Crystal record: WMoSb2Cl2 (P-6m2)

WMoSb2Cl2 was derived from WMoP2Cl2 (P-6m2; itself made from MoS2 by substitution) by replacing P by Sb.

Method
PBE+D3(BJ): plane-wave DFT (VASP), gave the structure
r2SCAN+rVV10: meta-GGA DFT (VASP), at the PBE+D3(BJ) geometry

Computing times, on virtual CPUs of a shared server
Method | k-points | One run
PBE+D3(BJ) (VASP) | 14×14×3 | 2.9 min on 1 CPU
r2SCAN+rVV10 (VASP) | 14×14×3 | 13 min on 1 CPU
One run is the wall time to compute the 6-atom cell from scratch, at fixed geometry with those k-points, plus any analysis of its bands, orbitals and charges, which differs between methods.

A machine-learned potential finds that this structure, once disturbed, distorts and gains at least 305 meV per atom. The density of states is a broadened average over interpolated bands, and can be 20% or more from the value at the Fermi level itself.

Structure
The crystal is hexagonal (P-6m2). Its primitive cell in POSCAR format:
WMoSb2Cl2
1.0
3.1279 0 0
-1.5639 2.7088 0
0 0 14.2732
Sb Cl Mo W
2 2 1 1
Direct
0.6667 0.3333 0.3507
0.6667 0.3333 0.6493
0.3333 0.6667 0.1263
0.3333 0.6667 0.8737
0.3333 0.6667 0.5
0.6667 0.3333 0

Stability
In PBE+D3(BJ) it is unstable against its elements.

Properties
Property | PBE+D3(BJ) | r2SCAN+rVV10
Formation energy (eV/atom) | 0.095 | n/a
Volume per atom (Å³) | 20.16 | n/a
Density of states at E_F (states/eV per atom) | 0.76 | 0.63

It has no band gap in PBE+D3(BJ), and the states at the Fermi level are mainly W d and Mo d.